Relaxed structures: In4N3As

In In4N3As, a fraction x of the In atoms was replaced by Ga. Every composition used one cell of 8 atoms with 4 of these sites, and the atoms and the lattice relaxed.

In4N3As (Cm), relaxed in PBEsol (VASP):
{"group": "Cm", "cell": {"a": 13.79, "b": 3.676, "c": 6.461, "beta": 117.27}, "sites": [["As", "2a", 0.4333, 0.5, 0.6045], ["In", "2a", 0.0263, 0.5, 0.8899], ["In", "2a", 0.2278, 0.5, 0.404], ["In", "2a", 0.2546, 0, 0.9133], ["In", "2a", 0.4988, 0.5, 0.3014], ["N", "2a", 0.1772, 0, 0.5132], ["N", "2a", 0.2024, 0.5, 0.0353], ["N", "2a", 0.4396, 0, 0.0985]]}

In2Ga2N3As (Cm), relaxed in PBEsol (VASP):
{"group": "Cm", "cell": {"a": 13.139, "b": 3.426, "c": 6.311, "beta": 116.67}, "sites": [["As", "2a", 0.4334, 0.5, 0.2913], ["Ga", "2a", 0.2553, 0, 0.5887], ["Ga", "2a", 0.4975, 0.5, 0.7007], ["In", "2a", 0.0308, 0.5, 0.162], ["In", "2a", 0.2265, 0.5, 0.0373], ["N", "2a", 0.1664, 0, 0.8081], ["N", "2a", 0.2129, 0.5, 0.4004], ["N", "2a", 0.4372, 0, 0.7715]]}

Ga4N3As (Cm), relaxed in PBEsol (VASP):
{"group": "Cm", "cell": {"a": 12.61, "b": 3.356, "c": 5.895, "beta": 117.42}, "sites": [["As", "2a", 0.4347, 0.5, 0.604], ["Ga", "2a", 0.0006, 0, 0.3001], ["Ga", "2a", 0.0255, 0.5, 0.8927], ["Ga", "2a", 0.2283, 0.5, 0.4046], ["Ga", "2a", 0.2538, 0, 0.9165], ["N", "2a", 0.1771, 0, 0.5084], ["N", "2a", 0.1999, 0.5, 0.0337], ["N", "2a", 0.4402, 0, 0.0999]]}
